Orthorhombic LaIn2O4 from first principles

This crystal was built from LaSc2O4 (Cmcm) by replacing Sc by In.

Method
The geometry is from r2SCAN (500 eV cutoff) under symmetry constraints. Values from the hybrid HSE06 and the machine-learned potential SevenNet-0 follow a separate relaxation.

Computing times, on virtual CPUs of a shared AMD EPYC server
Method | k-points | One run
r2SCAN | 10×10×3 | 1.9 min on 1 CPU
r2SCAN (second run) | 10×10×3 | 4.3 min on 2 CPUs
HSE06 | 10×10×3 | 3 min on 8 CPUs
SevenNet-0 | n/a | under 1 s on 1 CPU
One run is the wall time to compute the 14-atom cell from scratch, at fixed geometry with those k-points, plus any analysis of its bands, orbitals and charges, which differs between methods.

A machine-learned potential finds that this structure, once disturbed, distorts and gains at least 31 meV per atom. HSE06 tends to make a metal's bands too wide and its moments too large, so a GGA is often nearer to measurement. The density of states is a broadened average over interpolated bands, and can be 20% or more from the value at the Fermi level itself.

Structure
Orthorhombic, Cmcm (No. 63), with a = 3.403 Å, b = 10.847 Å, c = 10.877 Å
O 4a (0, 0, 0), 4c (0, 0.5404, 1/4), 8f (0, 0.2725, 0.1144)
In 8f (0, 0.6291, 0.0659)
La 4c (0, 0.1150, 3/4)

Properties
Property | Method and value
Formation energy (eV/atom) | r2SCAN gives −2.186, HSE06 gives −1.959, SevenNet-0 gives −2.040
Volume per atom (Å³) | r2SCAN gives 14.34, HSE06 gives 14.27, SevenNet-0 gives 14.81
Bulk modulus (GPa) | r2SCAN gives 137
Density of states within 0.4 eV of E_F (states/eV per atom) | r2SCAN gives 0.23, HSE06 gives 0.17
Shear modulus (GPa) | r2SCAN gives 46
Debye temperature from elasticity (K) | r2SCAN gives 348

It has no band gap in r2SCAN, and the states at the Fermi level are mainly In s and O p. It has none in HSE06 either.

Stability
At 0 K, PBEsol in a DFT program finds it unstable, with imaginary vibration at the zone centre (down to 68i cm⁻¹).